Relaxed structures: NiO2F2

A uniaxial stress strained NiO2F2 along [010]. Positive strain is tensile. Indices refer to the conventional cell of the ordered crystal (P-1). The atoms and the rest of the lattice relaxed, so that the only stress is the imposed one.

NiO2F2 (P-1), relaxed in vdW-DF (SIESTA):
{"group": "P-1", "cell": {"a": 4.896, "b": 5.083, "c": 5.489, "alpha": 70.15, "beta": 88.23, "gamma": 70.8}, "sites": [["F", "2i", 0.2093, 0.0419, 0.8697], ["F", "2i", 0.2372, 0.4384, 0.1288], ["Ni", "2i", 0.0138, 0.1899, 0.1518], ["O", "2i", 0.1817, 0.6812, 0.5803], ["O", "2i", 0.2875, 0.8702, 0.42]]}

NiO2F2 (P-1), -2.4% uniaxial strain along [010], relaxed in r2SCAN+rVV10 (our DFT code):
{"group": "P-1", "cell": {"a": 4.727, "b": 4.767, "c": 5.306, "alpha": 71.2, "beta": 89.4, "gamma": 70.97}, "sites": [["F", "2i", 0.2117, 0.0435, 0.8735], ["F", "2i", 0.2392, 0.4426, 0.1317], ["Ni", "2i", 0.0146, 0.1895, 0.1548], ["O", "2i", 0.1791, 0.675, 0.5817], ["O", "2i", 0.2871, 0.8692, 0.4245]]}

NiO2F2 (P-1), -2.4% uniaxial strain along [010], relaxed in rVV10 (our DFT code):
{"group": "P-1", "cell": {"a": 4.777, "b": 4.887, "c": 5.429, "alpha": 71.05, "beta": 89.1, "gamma": 71.06}, "sites": [["F", "2i", 0.2129, 0.0453, 0.8722], ["F", "2i", 0.2407, 0.4434, 0.13], ["Ni", "2i", 0.0145, 0.1893, 0.1545], ["O", "2i", 0.1836, 0.676, 0.5814], ["O", "2i", 0.2904, 0.8683, 0.423]]}

NiO2F2 (P-1), -2.4% uniaxial strain along [010], relaxed in vdW-DF (SIESTA):
{"group": "P-1", "cell": {"a": 4.906, "b": 4.962, "c": 5.509, "alpha": 70.87, "beta": 88.65, "gamma": 71.37}, "sites": [["F", "2i", 0.2101, 0.0455, 0.8704], ["F", "2i", 0.2376, 0.4433, 0.1281], ["Ni", "2i", 0.0141, 0.1893, 0.1542], ["O", "2i", 0.1809, 0.6778, 0.5799], ["O", "2i", 0.2861, 0.8705, 0.421]]}

NiO2F2 (P-1), -1.2% uniaxial strain along [010], relaxed in r2SCAN+rVV10 (our DFT code):
{"group": "P-1", "cell": {"a": 4.723, "b": 4.825, "c": 5.297, "alpha": 70.81, "beta": 89.17, "gamma": 70.77}, "sites": [["F", "2i", 0.2108, 0.0421, 0.8728], ["F", "2i", 0.2388, 0.4403, 0.1319], ["Ni", "2i", 0.0146, 0.1897, 0.1536], ["O", "2i", 0.1793, 0.677, 0.582], ["O", "2i", 0.2876, 0.8693, 0.4238]]}

NiO2F2 (P-1), -1.2% uniaxial strain along [010], relaxed in rVV10 (our DFT code):
{"group": "P-1", "cell": {"a": 4.776, "b": 4.947, "c": 5.415, "alpha": 70.65, "beta": 88.85, "gamma": 70.81}, "sites": [["F", "2i", 0.2119, 0.0438, 0.8713], ["F", "2i", 0.2403, 0.441, 0.1307], ["Ni", "2i", 0.0144, 0.1896, 0.1532], ["O", "2i", 0.184, 0.6777, 0.5816], ["O", "2i", 0.2911, 0.8681, 0.4222]]}

NiO2F2 (P-1), -1.2% uniaxial strain along [010], relaxed in vdW-DF (SIESTA):
{"group": "P-1", "cell": {"a": 4.9, "b": 5.023, "c": 5.498, "alpha": 70.5, "beta": 88.46, "gamma": 71.09}, "sites": [["F", "2i", 0.2097, 0.0438, 0.8701], ["F", "2i", 0.2374, 0.4408, 0.1286], ["Ni", "2i", 0.0139, 0.1896, 0.1529], ["O", "2i", 0.1813, 0.6795, 0.5802], ["O", "2i", 0.2868, 0.8703, 0.4205]]}

NiO2F2 (P-1), +1.2% uniaxial strain along [010], relaxed in r2SCAN+rVV10 (our DFT code):
{"group": "P-1", "cell": {"a": 4.707, "b": 4.942, "c": 5.281, "alpha": 70.08, "beta": 88.7, "gamma": 70.36}, "sites": [["F", "2i", 0.2105, 0.0386, 0.872], ["F", "2i", 0.2386, 0.4358, 0.1317], ["Ni", "2i", 0.0144, 0.1901, 0.1511], ["O", "2i", 0.1801, 0.6811, 0.5825], ["O", "2i", 0.2889, 0.8702, 0.4226]]}

NiO2F2 (P-1), +1.2% uniaxial strain along [010], relaxed in rVV10 (our DFT code):
{"group": "P-1", "cell": {"a": 4.772, "b": 5.068, "c": 5.397, "alpha": 69.92, "beta": 88.34, "gamma": 70.29}, "sites": [["F", "2i", 0.2106, 0.0405, 0.8701], ["F", "2i", 0.2393, 0.4364, 0.131], ["Ni", "2i", 0.0141, 0.1902, 0.1507], ["O", "2i", 0.185, 0.6816, 0.582], ["O", "2i", 0.2922, 0.8688, 0.4209]]}

NiO2F2 (P-1), +1.2% uniaxial strain along [010], relaxed in vdW-DF (SIESTA):
{"group": "P-1", "cell": {"a": 4.893, "b": 5.145, "c": 5.477, "alpha": 69.84, "beta": 88.0, "gamma": 70.57}, "sites": [["F", "2i", 0.2088, 0.0403, 0.8692], ["F", "2i", 0.2369, 0.4361, 0.129], ["Ni", "2i", 0.0135, 0.1904, 0.1505], ["O", "2i", 0.1821, 0.6833, 0.5801], ["O", "2i", 0.2879, 0.8708, 0.4192]]}

NiO2F2 (P-1), +2.4% uniaxial strain along [010], relaxed in r2SCAN+rVV10 (our DFT code) (doubtful):
{"group": "P-1", "cell": {"a": 4.702, "b": 5.001, "c": 5.274, "alpha": 69.75, "beta": 88.45, "gamma": 70.08}, "sites": [["F", "2i", 0.21, 0.0372, 0.8711], ["F", "2i", 0.238, 0.4337, 0.1321], ["Ni", "2i", 0.0142, 0.1904, 0.1498], ["O", "2i", 0.1808, 0.6833, 0.5826], ["O", "2i", 0.2895, 0.8707, 0.422]]}

NiO2F2 (P-1), +2.4% uniaxial strain along [010], relaxed in rVV10 (our DFT code):
{"group": "P-1", "cell": {"a": 4.762, "b": 5.128, "c": 5.392, "alpha": 69.56, "beta": 88.05, "gamma": 69.95}, "sites": [["F", "2i", 0.2105, 0.0389, 0.8695], ["F", "2i", 0.2392, 0.4339, 0.1314], ["Ni", "2i", 0.0138, 0.1905, 0.1493], ["O", "2i", 0.1859, 0.6835, 0.5822], ["O", "2i", 0.2931, 0.8693, 0.4203]]}

NiO2F2 (P-1), +2.4% uniaxial strain along [010], relaxed in vdW-DF (SIESTA):
{"group": "P-1", "cell": {"a": 4.888, "b": 5.206, "c": 5.467, "alpha": 69.44, "beta": 87.69, "gamma": 70.27}, "sites": [["F", "2i", 0.2086, 0.0387, 0.8681], ["F", "2i", 0.2366, 0.4339, 0.1292], ["Ni", "2i", 0.0135, 0.1906, 0.149], ["O", "2i", 0.183, 0.685, 0.5805], ["O", "2i", 0.2888, 0.8709, 0.4185]]}

NiO2F2 (P-1), +2.4% uniaxial strain along [010], other dimensions held, relaxed in r2SCAN+rVV10 (our DFT code):
{"group": "P-1", "cell": {"a": 4.726, "b": 5.001, "c": 5.302, "alpha": 70.02, "beta": 88.62, "gamma": 70.08}, "sites": [["F", "2i", 0.2089, 0.0369, 0.8725], ["F", "2i", 0.2362, 0.434, 0.1321], ["Ni", "2i", 0.0135, 0.1904, 0.1503], ["O", "2i", 0.1802, 0.6843, 0.5821], ["O", "2i", 0.2874, 0.8716, 0.4225]]}

NiO2F2 (P-1), +2.4% uniaxial strain along [010], other dimensions held, relaxed in rVV10 (our DFT code):
{"group": "P-1", "cell": {"a": 4.782, "b": 5.128, "c": 5.421, "alpha": 69.86, "beta": 88.3, "gamma": 70.1}, "sites": [["F", "2i", 0.2097, 0.0388, 0.8709], ["F", "2i", 0.2374, 0.4348, 0.131], ["Ni", "2i", 0.0134, 0.1905, 0.1498], ["O", "2i", 0.1851, 0.685, 0.5818], ["O", "2i", 0.2908, 0.8706, 0.4209]]}

NiO2F2 (P-1), +2.4% uniaxial strain along [010], other dimensions held, relaxed in vdW-DF (SIESTA):
{"group": "P-1", "cell": {"a": 4.909, "b": 5.206, "c": 5.504, "alpha": 69.72, "beta": 87.9, "gamma": 70.38}, "sites": [["F", "2i", 0.2075, 0.0386, 0.8695], ["F", "2i", 0.2348, 0.4345, 0.129], ["Ni", "2i", 0.013, 0.1905, 0.1496], ["O", "2i", 0.1821, 0.6866, 0.58], ["O", "2i", 0.2867, 0.8723, 0.4191]]}
